Relaxed structures: ScP

In ScP, one P atom in 27 was replaced by S, Se or Te. All runs used one cell of 54 atoms, in which the atoms and the lattice relaxed.

ScP (Fm-3m), relaxed in r2SCAN:
{"group": "Fm-3m", "cell": {"a": 5.318}, "sites": [["P", "4b", 0, 0, 0.5], ["Sc", "4a", 0, 0, 0]]}

S substituting for P in ScP (Fm-3m), 1 in 27, relaxed in r2SCAN:
{"group": "Fm-3m", "cell": {"a": 15.947}, "sites": [["P", "24e", 0, 0, 0.1665], ["P", "32f", 0.1666, 0.1666, 0.1666], ["P", "48i", 0, 0.1662, 0.3338], ["S", "4b", 0, 0, 0.5], ["Sc", "4a", 0, 0, 0], ["Sc", "24e", 0, 0, 0.3313], ["Sc", "32f", 0.1667, 0.1667, 0.3333], ["Sc", "48h", 0, 0.1667, 0.1667]]}

S substituting for P in ScP (Fm-3m), 1 in 27, relaxed in PBEsol:
{"group": "Fm-3m", "cell": {"a": 15.738}, "sites": [["P", "24e", 0, 0, 0.1666], ["P", "32f", 0.1666, 0.1666, 0.1666], ["P", "48i", 0, 0.1664, 0.3336], ["S", "4b", 0, 0, 0.5], ["Sc", "4a", 0, 0, 0], ["Sc", "24e", 0, 0, 0.332], ["Sc", "32f", 0.1667, 0.1667, 0.3333], ["Sc", "48h", 0, 0.1666, 0.1666]]}

Se substituting for P in ScP (Fm-3m), 1 in 27, relaxed in r2SCAN:
{"group": "Fm-3m", "cell": {"a": 15.973}, "sites": [["P", "24e", 0, 0, 0.1656], ["P", "32f", 0.1666, 0.1666, 0.1666], ["P", "48i", 0, 0.1664, 0.3336], ["Sc", "4a", 0, 0, 0], ["Sc", "24e", 0, 0, 0.3284], ["Sc", "32f", 0.1668, 0.1668, 0.3332], ["Sc", "48h", 0, 0.1668, 0.1668], ["Se", "4b", 0, 0, 0.5]]}

Se substituting for P in ScP (Fm-3m), 1 in 27, relaxed in PBEsol:
{"group": "Fm-3m", "cell": {"a": 15.763}, "sites": [["P", "24e", 0, 0, 0.1655], ["P", "32f", 0.1666, 0.1666, 0.1666], ["P", "48i", 0, 0.1665, 0.3335], ["Sc", "4a", 0, 0, 0], ["Sc", "24e", 0, 0, 0.3289], ["Sc", "32f", 0.1667, 0.1667, 0.3333], ["Sc", "48h", 0, 0.1667, 0.1667], ["Se", "4b", 0, 0, 0.5]]}

Te substituting for P in ScP (Fm-3m), 1 in 27, relaxed in r2SCAN:
{"group": "Fm-3m", "cell": {"a": 16.021}, "sites": [["P", "24e", 0, 0, 0.1639], ["P", "32f", 0.1666, 0.1666, 0.1666], ["P", "48i", 0, 0.1668, 0.3332], ["Sc", "4a", 0, 0, 0], ["Sc", "24e", 0, 0, 0.3233], ["Sc", "32f", 0.1669, 0.1669, 0.3331], ["Sc", "48h", 0, 0.1671, 0.1671], ["Te", "4b", 0, 0, 0.5]]}

Te substituting for P in ScP (Fm-3m), 1 in 27, relaxed in PBEsol:
{"group": "Fm-3m", "cell": {"a": 15.811}, "sites": [["P", "24e", 0, 0, 0.1636], ["P", "32f", 0.1666, 0.1666, 0.1666], ["P", "48i", 0, 0.1667, 0.3333], ["Sc", "4a", 0, 0, 0], ["Sc", "24e", 0, 0, 0.3235], ["Sc", "32f", 0.1669, 0.1669, 0.3331], ["Sc", "48h", 0, 0.1669, 0.1669], ["Te", "4b", 0, 0, 0.5]]}
